Relaxed structures: Cd4SSeTe2

Hydrostatic pressure was applied to Cd4SSeTe2. The atoms and the lattice relaxed at each pressure.

Cd4SSeTe2 (Pm), at 0.5 GPa, relaxed in PBE (ABINIT):
{"group": "Pm", "cell": {"a": 6.281, "b": 4.466, "c": 8.96, "beta": 90.03}, "sites": [["Cd", "1a", 0.0103, 0, 0.4821], ["Cd", "1a", 0.9765, 0, 0.0213], ["Cd", "1b", 0.4771, 0.5, 0.7367], ["Cd", "1b", 0.5325, 0.5, 0.2601], ["S", "1a", 0.749, 0, 0.2593], ["Se", "1b", 0.2499, 0.5, 0.4857], ["Te", "1a", 0.7527, 0, 0.7442], ["Te", "1b", 0.2519, 0.5, 0.0107]]}

Cd4SSeTe2 (Pm), at 1 GPa, relaxed in PBE (ABINIT):
{"group": "Pm", "cell": {"a": 6.256, "b": 4.45, "c": 8.928, "beta": 90.03}, "sites": [["Cd", "1a", 0.0106, 0, 0.4822], ["Cd", "1a", 0.9761, 0, 0.0213], ["Cd", "1b", 0.4766, 0.5, 0.7366], ["Cd", "1b", 0.5331, 0.5, 0.26], ["S", "1a", 0.749, 0, 0.2596], ["Se", "1b", 0.2499, 0.5, 0.4854], ["Te", "1a", 0.7527, 0, 0.7441], ["Te", "1b", 0.252, 0.5, 0.0108]]}

Cd4SSeTe2 (Pm), at 1.5 GPa, relaxed in PBE (ABINIT):
{"group": "Pm", "cell": {"a": 6.23, "b": 4.435, "c": 8.899, "beta": 90.03}, "sites": [["Cd", "1a", 0.0108, 0, 0.4823], ["Cd", "1a", 0.9758, 0, 0.0213], ["Cd", "1b", 0.476, 0.5, 0.7366], ["Cd", "1b", 0.5337, 0.5, 0.26], ["S", "1a", 0.7488, 0, 0.2598], ["Se", "1b", 0.2499, 0.5, 0.4851], ["Te", "1a", 0.7528, 0, 0.7441], ["Te", "1b", 0.252, 0.5, 0.0109]]}

Cd4SSeTe2 (Pm), at 2 GPa, relaxed in PBE (ABINIT):
{"group": "Pm", "cell": {"a": 6.207, "b": 4.42, "c": 8.871, "beta": 90.03}, "sites": [["Cd", "1a", 0.0111, 0, 0.4824], ["Cd", "1a", 0.9754, 0, 0.0213], ["Cd", "1b", 0.4756, 0.5, 0.7365], ["Cd", "1b", 0.5343, 0.5, 0.2599], ["S", "1a", 0.7487, 0, 0.26], ["Se", "1b", 0.2499, 0.5, 0.4847], ["Te", "1a", 0.7528, 0, 0.7441], ["Te", "1b", 0.2521, 0.5, 0.011]]}
